Relaxed structures: Y2Ru2O7

One point defect at a time was put into Y2Ru2O7: O vacancy (next to 4 Y); Y vacancy; Y-on-Ru antisite. The perfect cell has 44 atoms. Its lattice was held, and the atoms relaxed.

Y2Ru2O7 (Fd-3m), spin-polarized, relaxed in LDA:
{"group": "Fd-3m", "origin": 2, "cell": {"a": 9.982}, "sites": [["O", "8a", 0.125, 0.125, 0.125], ["O", "48f", 0.0845, 0.375, 0.875], ["Ru", "16d", 0, 0, 0.5], ["Y", "16c", 0, 0, 0]]}

A neutral O vacancy (next to 4 Y) in Y2Ru2O7 (Fd-3m), 44-atom cell, spin-polarized, relaxed in LDA:
{"group": "P-4m2", "cell": {"a": 7.058, "c": 9.982}, "sites": [["O", "1c", 0.5, 0.5, 0.5], ["O", "2e", 0, 0, 0.2755], ["O", "2f", 0.5, 0.5, 0.2013], ["O", "2g", 0, 0.5, 0.0382], ["O", "2g", 0, 0.5, 0.4628], ["O", "2g", 0, 0.5, 0.7509], ["O", "4h", 0.2732, 0.2732, 0], ["O", "4i", 0.2093, 0.2093, 0.5], ["O", "8l", 0.2127, 0.2928, 0.2515], ["Ru", "4j", 0, 0.2521, 0.373], ["Ru", "4k", 0.2463, 0.5, 0.125], ["Y", "4j", 0, 0.2563, 0.8704], ["Y", "4k", 0.2502, 0.5, 0.6224]]}
